Trigonal CsHgInBr6 from first principles

This crystal was derived from CsHgInCl6 (P312) by replacing Cl by Br.

Method
Our DFT code relaxed the cell in r2SCAN, with our DFT code's soft PAW datasets, plane waves to 500 eV, Gaussian smearing of 0.02 eV. That geometry also served for the hybrid HSE06 (our DFT code). A copy was also relaxed with PBEsol (our DFT code) and the machine-learned potential PET-MAD-S 1.6.

Computing times, on virtual CPUs of a shared AMD EPYC server
Method | k-points | One run
r2SCAN (our DFT code) | 4×4×3 | 40 s on 1 CPU
PBEsol (our DFT code) | 4×4×3 | 29 s on 1 CPU
MS-B86bl (VASP) | 4×4×3 | not given
HSE12 (VASP) | 3×3×2 | not given
HSE06 (our DFT code) | 3×3×2 | 74 s on 1 CPU
HSE06+BSE (VASP) | 4×4×3 | not given
PET-MAD-S 1.6 | n/a | under 1 s on 1 CPU
One run is the wall time to compute the 9-atom cell from scratch, at fixed geometry with those k-points, plus any analysis of its bands, orbitals and charges, which differs between methods. The time of a method with +BSE in its name includes its semilocal bands and screening, but not the run whose gap it borrows.

Spin-orbit coupling is left out of the properties listed below, though the crystal holds Hg. The formation energy's elemental references include the Br2 molecule.

Structure
Trigonal, P312 (No. 149), with a = 7.118 Å, c = 8.245 Å
Br 6l (0.6415, 0.0136, 0.309)
In 1f (2/3, 1/3, 1/2)
Cs 1a (0, 0, 0)
Hg 1d (1/3, 2/3, 1/2)

Cs has 6 Br at 3.64 Å; In has 6 Br at 2.70 Å; Hg has 6 Br at 2.83 Å.

Stability
At 0 K, r2SCAN finds no imaginary vibration at the zone centre, though PET-MAD-S 1.6 finds a vibration that is very soft or unstable.

Properties
Property | r2SCAN | HSE06 | PBEsol | PET-MAD-S 1.6
Band gap (eV) | 2.74 | 3.37 | 2.26 | n/a
Formation energy (eV/atom) | −1.218 | n/a | −1.074 | −1.223
Volume per atom (Å³) | 40.20 | n/a | 38.88 | 39.91
Bulk modulus (GPa) | n/a | n/a | 13 | 18
Harmonic-mean electron mass (m_e) | 0.573 | n/a | 0.464 | n/a
Long-wavelength refractive index | 1.77 | n/a | 1.86 | n/a
Shear modulus (GPa) | n/a | n/a | 4 | 5

In r2SCAN the gap is nearly direct; the valence edge is mainly Br p. MS-B86bl in the program VASP disagrees on the volume per atom, giving 43.38 Å³. Excitons were added by the Bethe-Salpeter equation (HSE06+BSE, in VASP), on r2SCAN bands moved rigidly to the gap of HSE06. In tests, such excitons' binding energies lay 10 to 90% above those of published calculations. The ions are held still. In a polar crystal their screening weakens the real binding, at times severalfold if it is well under 1 eV. HSE06's gap is often 1 to 3 eV too narrow in a wide-gap crystal, and about 1 eV in a thin film, which puts the excitons too low by as much, and an index up to 15% too high. In HSE06+BSE, the lowest direct exciton's binding energy is 0.99 eV and the lowest bright exciton's energy is 2.39 eV. The binding energy counts from the smallest direct gap, and that exciton is bright.